Relaxed structures: CrVS2Se2

In CrVS2Se2, every V atom was replaced by Nb or Ta. Each began in the structure of CrVS2Se2, and the atoms and the lattice relaxed within its symmetry.

CrVS2Se2 (P3m1), spin-polarized, relaxed in r2SCAN+rVV10 (VASP):
{"group": "P3m1", "cell": {"a": 3.186, "c": 12.469}, "sites": [["Cr", "1c", "2/3", "1/3", 0.255], ["S", "1a", 0, 0, 0.367], ["S", "1c", "2/3", "1/3", 0.8715], ["Se", "1a", 0, 0, 0.1283], ["Se", "1c", "2/3", "1/3", 0.6227], ["V", "1a", 0, 0, 0.7556]]}

CrVS2Se2 (P3m1), spin-polarized, relaxed in optB88-vdW (SIESTA):
{"group": "P3m1", "cell": {"a": 3.225, "c": 12.534}, "sites": [["Cr", "1c", "2/3", "1/3", 0.2548], ["S", "1a", 0, 0, 0.3676], ["S", "1c", "2/3", "1/3", 0.8729], ["Se", "1a", 0, 0, 0.1253], ["Se", "1c", "2/3", "1/3", 0.6221], ["V", "1a", 0, 0, 0.7573]]}

CrNbS2Se2 (P3m1), relaxed in optB88-vdW (SIESTA):
{"group": "P3m1", "cell": {"a": 3.308, "c": 12.557}, "sites": [["Cr", "1c", "2/3", "1/3", 0.2553], ["Nb", "1a", 0, 0, 0.7563], ["S", "1a", 0, 0, 0.3657], ["S", "1c", "2/3", "1/3", 0.881], ["Se", "1a", 0, 0, 0.1274], ["Se", "1c", "2/3", "1/3", 0.6142]]}

CrTaS2Se2 (P3m1), relaxed in r2SCAN+rVV10 (VASP):
{"group": "P3m1", "cell": {"a": 3.272, "c": 12.475}, "sites": [["Cr", "1c", "2/3", "1/3", 0.2543], ["S", "1a", 0, 0, 0.3645], ["S", "1c", "2/3", "1/3", 0.88], ["Se", "1a", 0, 0, 0.1295], ["Se", "1c", "2/3", "1/3", 0.616], ["Ta", "1a", 0, 0, 0.7557]]}

CrTaS2Se2 (P3m1), relaxed in optB88-vdW (SIESTA):
{"group": "P3m1", "cell": {"a": 3.307, "c": 12.565}, "sites": [["Cr", "1c", "2/3", "1/3", 0.2556], ["S", "1a", 0, 0, 0.3663], ["S", "1c", "2/3", "1/3", 0.8799], ["Se", "1a", 0, 0, 0.1279], ["Se", "1c", "2/3", "1/3", 0.6145], ["Ta", "1a", 0, 0, 0.7558]]}

CrNbS2Se2 (P3m1), held on the lattice of CrVS2Se2, relaxed in rev-vdW-DF2 (VASP) (doubtful):
{"group": "P3m1", "cell": {"a": 3.174, "c": 12.241}, "sites": [["Cr", "1c", "2/3", "1/3", 0.2545], ["Nb", "1a", 0, 0, 0.7564], ["S", "1a", 0, 0, 0.3686], ["S", "1c", "2/3", "1/3", 0.8872], ["Se", "1a", 0, 0, 0.1239], ["Se", "1c", "2/3", "1/3", 0.6094]]}

CrNbS2Se2 (P3m1), held on the lattice of CrVS2Se2, relaxed in optB88-vdW (SIESTA) (doubtful):
{"group": "P3m1", "cell": {"a": 3.225, "c": 12.534}, "sites": [["Cr", "1c", "2/3", "1/3", 0.255], ["Nb", "1a", 0, 0, 0.7562], ["S", "1a", 0, 0, 0.3673], ["S", "1c", "2/3", "1/3", 0.8838], ["Se", "1a", 0, 0, 0.1257], ["Se", "1c", "2/3", "1/3", 0.6118]]}
